Tetragonal Pt4CuAl3 from first principles

This crystal was derived from Ni4CuAl3 (P4/mmm) by replacing Ni by Pt.

r2SCAN: meta-GGA DFT (our DFT code), gave the structure
PBEsol: plane-wave DFT (our DFT code), relaxed for itself
MACE-MPA-0: machine-learned potential, relaxed for itself

Computing times, on virtual CPUs of a shared AMD EPYC server
Method | k-points | One run
r2SCAN (our DFT code) | 12×12×3 | 40 s on 1 CPU
PBEsol (our DFT code) | 12×12×3 | 24 s on 1 CPU
r2SCAN+rVV10 (VASP) | 12×12×3 | not given
TM (VASP) | 12×12×3 | not given
HSE06 (our DFT code) | 10×10×3 | 39 s on 4 CPUs
HSE12s (our DFT code) | 10×10×3 | 48 s on 4 CPUs
MACE-MPA-0 | n/a | under 1 s on 1 CPU
One run is the wall time to compute the 8-atom cell from scratch, at fixed geometry with those k-points, plus any analysis of its bands, orbitals and charges, which differs between methods.

The density of states is a broadened average over interpolated bands, and can be 20% or more from the value at the Fermi level itself.

Tetragonal, P4/mmm (No. 123), with a = 3.167 Å, c = 11.265 Å
Al 1d (1/2, 1/2, 1/2), 2h (1/2, 1/2, 0.2389)
Pt 2g (0, 0, 0.1257), 2g (0, 0, 0.3753)
Cu 1c (1/2, 1/2, 0)

At 0 K, PBEsol finds an imaginary vibration in a supercell of 400 atoms, which may only come from too few k-points.

Property | Method and value
Formation energy (eV/atom) | r2SCAN gives −0.866, PBEsol gives −0.817, MACE-MPA-0 gives −0.825
Volume per atom (Å³) | r2SCAN gives 14.13, PBEsol gives 14.01, MACE-MPA-0 gives 14.46
Bulk modulus (GPa) | PBEsol gives 206
Density of states at E_F (states/eV per atom) | r2SCAN gives 0.25, PBEsol gives 0.26
Highest phonon at Γ (cm⁻¹) | PBEsol gives 346, MACE-MPA-0 gives 310

It has no band gap in r2SCAN. It has none in HSE06 or HSE12s either.